Relaxed structures: In5As4Sb

The amount of Mg in In5As4Sb was varied, by putting it in place of one In atom (site 1 of 5) in cells of 30 and 10 atoms. In each cell the atoms and the lattice relaxed.

In5As4Sb (R3m), relaxed in PBEsol (VASP):
{"group": "R3m", "cell": {"a": 4.367, "c": 53.563}, "sites": [["As", "3a", 0, 0, 0.2023], ["As", "3a", 0, 0, 0.3976], ["As", "3a", 0, 0, 0.6007], ["As", "3a", 0, 0, 0.9991], ["In", "3a", 0, 0, 0.0485], ["In", "3a", 0, 0, 0.2516], ["In", "3a", 0, 0, 0.4466], ["In", "3a", 0, 0, 0.65], ["In", "3a", 0, 0, 0.8531], ["Sb", "3a", 0, 0, 0.8005]]}

Mg substituting for In (site 1 of 5) in In5As4Sb (R3m), 6.67% Mg, relaxed in PBEsol (VASP):
30
Lattice="6.5413 -3.7766 0.0038 6.5464 3.7855 0.0019 -2.1727 1.2544 17.7746" pbc="T T T"
As 4.361 0.026 0.102
As 8.744 -0.005 0.103
As 6.526 3.775 0.102
In 2.181 -1.259 0.822
In 6.544 -1.256 0.824
Mg 4.365 2.524 0.859
As 2.183 -1.261 3.497
As 6.546 -1.257 3.499
As 4.366 2.523 3.475
In 10.911 1.244 4.307
In 2.204 1.27 4.303
In 6.528 1.274 4.305
As 4.363 -2.513 6.97
As 2.179 1.257 6.968
As 6.551 1.261 6.97
In 4.365 0.006 7.799
In 8.732 0.002 7.796
In 6.546 3.782 7.799
Sb 4.367 0.002 10.631
Sb 8.731 0.002 10.625
Sb 6.55 3.782 10.631
In 6.552 -1.258 11.783
In 4.369 2.521 11.785
In 8.733 2.52 11.783
As 6.559 -1.254 14.387
As 4.36 2.526 14.388
As 8.733 2.512 14.387
In 4.384 -2.512 15.269
In 2.189 1.239 15.267
In 6.537 1.269 15.268

Mg substituting for In (site 1 of 5) in In5As4Sb (R3m), 20% Mg, relaxed in PBEsol (VASP):
10
Lattice="-4.3186 0 0 2.1593 -3.74 0 2.1593 1.2467 18.0477" pbc="T T T"
As 0 0 0.07
Mg -2.159 -1.247 0.877
As -2.159 -1.247 3.518
In 0 -2.493 4.378
As 0 -2.493 7.056
In 0 0 7.911
Sb 0 0 10.754
In 2.159 -1.247 12.002
As 2.159 -1.247 14.59
In 0 -2.493 15.548

Mg substituting for In (site 1 of 5) in In5As4Sb (R3m), 20% Mg, relaxed in r2SCAN (VASP):
10
Lattice="-4.3342 0 0 2.1671 -3.7536 0 2.1671 1.2512 18.1027" pbc="T T T"
As 0 0 0.072
Mg -2.167 -1.251 0.886
As -2.167 -1.251 3.527
In 0 -2.502 4.384
As 0 -2.502 7.076
In 0 0 7.927
Sb 0 0 10.789
In 2.167 -1.251 12.04
As 2.167 -1.251 14.633
In 0 -2.502 15.601
